Trigonal Ag7Cu from first principles

The starting structure is a calculated one from the Open Quantum Materials Database.

Structure relaxed by r2SCAN in the program VASP. Relaxed separately: PBEsol (VASP) and the machine-learned potential PET-OMat-S.

Computing times, on virtual CPUs of a shared Intel Xeon server
Method | k-points | One run
r2SCAN (VASP) | 14×14×14 | 7.8 min on 16 CPUs
PBEsol (VASP) | 14×14×14 | 2.8 min on 12 CPUs
PET-OMat-S | n/a | under 1 s on 1 CPU
One run is the wall time to compute the 8-atom cell from scratch, at fixed geometry with those k-points, plus any analysis of its bands, orbitals and charges, which differs between methods.

The density of states is a broadened average over interpolated bands, and can be 20% or more from the value at the Fermi level itself. The k-mesh alone can make changes of about 3% in the density of states, so its trend here is hardly resolved.

The crystal is trigonal, R-3m (No. 166, hexagonal axes), with a = 2.884 Å, c = 55.444 Å. Its sites are Cu 3a (0, 0, 0); Ag 3b (0, 0, 1/2), 6c (0, 0, 0.1238), 6c (0, 0, 0.2524), 6c (0, 0, 0.3713).

Property | r2SCAN | PBEsol | PET-OMat-S
Formation energy (eV/atom) | 0.040 | 0.035 | 0.037
Volume per atom (Å³) | 16.65 | 16.04 | 17.14
Bulk modulus (GPa) | n/a | n/a | 90
Density of states at E_F (states/eV per atom) | 0.26 | 0.26 | n/a

It has no band gap in r2SCAN, and the states at the Fermi level are mainly Ag p and Ag d. The force field MEAM disagrees on the bulk modulus, giving 114 GPa. The tight-binding model GFN1-xTB disagrees on the volume per atom, giving 18.35 Å³.

At 0 K, PET-OMat-S finds no imaginary vibration in a supercell of 32 atoms. In r2SCAN it is unstable against its elements.